Relaxed structures: Cd2SSe

One point defect at a time was put into Cd2SSe: S-on-Se antisite; Cd vacancy (next to 3 S and 1 Se). The perfect cell has 36 atoms. Its lattice was held, and the atoms relaxed.

A neutral S-on-Se antisite in Cd2SSe (P3m1), 36-atom cell, relaxed in PBEsol (VASP):
{"group": "R3m", "cell": {"a": 12.646, "c": 20.651}, "sites": [["Cd", "3a", 0, 0, 0.1705], ["Cd", "3a", 0, 0, 0.5034], ["Cd", "3a", 0, 0, 0.832], ["Cd", "9b", 0.2158, 0.1079, 0.6649], ["Cd", "9b", 0.2215, 0.1107, 0.9954], ["Cd", "9b", 0.222, 0.444, 0.9965], ["Cd", "18c", 0.0007, 0.3336, 0.1704], ["S", "3a", 0, 0, 0.7084], ["S", "9b", 0.2208, 0.1104, 0.8727], ["S", "9b", 0.2214, 0.1107, 0.5419], ["S", "9b", 0.2222, 0.4443, 0.874], ["Se", "3a", 0, 0, 0.0424], ["Se", "3a", 0, 0, 0.3757], ["Se", "18c", 0.0003, 0.3324, 0.7089]]}

A neutral Cd vacancy (next to 3 S and 1 Se) in Cd2SSe (P3m1), 36-atom cell, relaxed in PBEsol (VASP):
{"group": "R3m", "cell": {"a": 12.646, "c": 20.651}, "sites": [["Cd", "3a", 0, 0, 0.1698], ["Cd", "3a", 0, 0, 0.5048], ["Cd", "9b", 0.2101, 0.1051, 0.6645], ["Cd", "9b", 0.2219, 0.4438, 0.995], ["Cd", "9b", 0.222, 0.4439, 0.6577], ["Cd", "18c", 0.0056, 0.3349, 0.5052], ["S", "9b", 0.2179, 0.1089, 0.8714], ["S", "9b", 0.2221, 0.111, 0.5417], ["S", "9b", 0.2221, 0.4442, 0.8728], ["Se", "3a", 0, 0, 0.0412], ["Se", "3a", 0, 0, 0.3757], ["Se", "3a", 0, 0, 0.723], ["Se", "18c", 0.0005, 0.3344, 0.3754]]}
